Orthorhombic Ti3P4 from first principles

Ti3P4 was modelled from Zr3N4 (Pnma) by replacing Zr by Ti, then replacing N by P.

We optimised the atoms and lattice with plane-wave r2SCAN in our DFT code, keeping the symmetry. For comparison we relaxed it with the hybrid HSE06 (our DFT code), PBEsol (our DFT code) and the machine-learned potential PET-OMat-S.

Computing times, on virtual CPUs of a shared Intel Xeon server
Method | k-points | One run
r2SCAN (our DFT code) | 3×9×3 | 2 min on 2 CPUs
PBEsol (our DFT code) | 3×9×3 | 78 s on 1 CPU
r2SCAN+SOC (our DFT code) | 3×9×3 | 90 s on 6 CPUs
TASK (VASP) | 3×9×3 | not given
HSE06 (our DFT code) | 3×9×3 | 1.7 min on 12 CPUs
HSE12 (our DFT code) | 3×9×3 | 2.3 min on 8 CPUs
PET-OMat-S | n/a | under 1 s on 1 CPU
One run is the wall time to compute the 28-atom cell from scratch, at fixed geometry with those k-points, plus any analysis of its bands, orbitals and charges, which differs between methods.

A machine-learned potential finds that this structure, once disturbed, distorts and gains at least 6 meV per atom. The formation energy's elemental references include orthorhombic P. HSE06 tends to make a metal's bands too wide and its moments too large, so a GGA is often nearer to measurement. The density of states is a broadened average over interpolated bands, and can be 20% or more from the value at the Fermi level itself.

The crystal is orthorhombic, Pnma (No. 62), with a = 11.147 Å, b = 3.533 Å, c = 11.559 Å. Its sites are P 4c (0.4801, 1/4, 0.2550), 4c (0.2306, 3/4, 0.3141), 4c (0.1482, 3/4, 0.0221), 4c (0.3969, 1/4, 0.0863); Ti 4c (0.0618, 1/4, 0.9018), 4c (0.1256, 1/4, 0.4316), 4c (0.1805, 1/4, 0.1642).

At 0 K, r2SCAN finds no imaginary vibration at the zone centre, though PET-OMat-S finds it unstable against strain.

Property | Method and value
Formation energy (eV/atom) | r2SCAN gives −0.960, HSE06 gives −0.950, PBEsol gives −0.926, PET-OMat-S gives −0.854
Volume per atom (Å³) | r2SCAN gives 16.26, HSE06 gives 15.91, PBEsol gives 15.66, PET-OMat-S gives 16.25
Density of states within 0.4 eV of E_F (states/eV per atom) | r2SCAN gives 0.42, HSE06 gives 0.29, PBEsol gives 0.43
Highest phonon at Γ (cm⁻¹) | r2SCAN gives 468, PBEsol gives 477, PET-OMat-S gives 472

It has no band gap in r2SCAN, and the states at the Fermi level are mainly Ti d. It has none in HSE06 or HSE12 either.